Relaxed structures: HgZn4S3Se2

One point defect at a time was put into HgZn4S3Se2: Se-on-S antisite (site 3 of 3); Hg-on-Zn antisite (site 4 of 4). The perfect cell has 30 atoms. Its lattice was held, and the atoms relaxed.

HgZn4S3Se2 (Cm), relaxed in PBEsol (Quantum ESPRESSO):
{"group": "Cm", "cell": {"a": 6.771, "b": 3.909, "c": 16.406, "beta": 97.91}, "sites": [["Hg", "2a", 0.3034, 0.5, 0.411], ["S", "2a", 0.0464, 0, 0.139], ["S", "2a", 0.151, 0.5, 0.9524], ["S", "2a", 0.3546, 0.5, 0.5639], ["Se", "2a", 0.2522, 0, 0.7567], ["Se", "2a", 0.4437, 0, 0.3316], ["Zn", "2a", 0.1034, 0.5, 0.8103], ["Zn", "2a", 0.2022, 0, 0.6067], ["Zn", "2a", 0.3942, 0, 0.1822], ["Zn", "2a", 0.4989, 0.5, 0.9962]]}

A neutral Se-on-S antisite (site 3 of 3) in HgZn4S3Se2 (Cm), 30-atom cell, relaxed in PBEsol (Quantum ESPRESSO):
30
Lattice="0 6.7707 0 5.8636 3.3854 0 -1.9545 -1.1285 -16.2501" pbc="T T T"
Zn 0.067 2.296 -16.223
Zn 1.888 5.682 -16.223
Zn 3.91 8.951 -16.223
S 1.955 1.129 -15.472
S 0.001 4.514 -15.472
Se 3.91 4.514 -15.476
Zn 1.954 1.129 -13.161
Zn 0 4.513 -13.161
Zn 3.909 4.514 -13.071
Se 1.941 3.377 -12.273
Se 0.014 6.761 -12.273
Se 3.908 6.788 -12.273
Zn 1.951 3.383 -9.842
Zn 0.007 6.762 -9.842
Zn 3.905 6.781 -9.842
S -0.005 2.254 -9.17
S 3.909 2.263 -9.151
S 1.959 5.639 -9.151
Hg -0.003 2.255 -6.698
Hg 3.909 2.258 -6.668
Hg 1.956 5.641 -6.668
Se 1.945 1.134 -5.4
Se 0 4.503 -5.4
Se 3.917 4.518 -5.395
Zn 1.95 1.132 -2.979
Zn 0 4.508 -2.979
Zn 3.915 4.517 -2.975
S 1.965 3.391 -2.286
S 0.001 6.759 -2.285
S 3.899 6.777 -2.285

A neutral Hg-on-Zn antisite (site 4 of 4) in HgZn4S3Se2 (Cm), 30-atom cell, relaxed in PBEsol (Quantum ESPRESSO):
30
Lattice="0 6.7707 0 5.8636 3.3854 0 -1.9545 -1.1285 -16.2501" pbc="T T T"
Zn 0.015 2.266 -16.233
Zn 1.938 5.653 -16.232
Zn 3.911 9.008 -16.232
S 3.908 4.513 -15.653
S 1.954 1.13 -15.496
S 0.001 4.513 -15.496
Zn 1.954 1.129 -13.199
Zn 0 4.513 -13.199
Hg 3.909 4.514 -13.15
Se 1.819 3.307 -12.223
Se 0.135 6.691 -12.223
Se 3.908 6.928 -12.223
Zn 1.944 3.379 -9.804
Zn 0.014 6.758 -9.804
Zn 3.905 6.789 -9.804
S -0.015 2.248 -9.146
S 3.909 2.274 -9.128
S 1.969 5.634 -9.128
Hg -0.008 2.252 -6.678
Hg 3.911 2.266 -6.649
Hg 1.963 5.639 -6.649
Se 1.947 1.134 -5.395
Se 0.001 4.504 -5.395
Se 3.917 4.519 -5.375
Zn 1.947 1.133 -2.979
Zn 0 4.505 -2.979
Zn 3.917 4.518 -2.963
S 1.964 3.391 -2.294
S 0.002 6.757 -2.294
S 3.898 6.779 -2.294
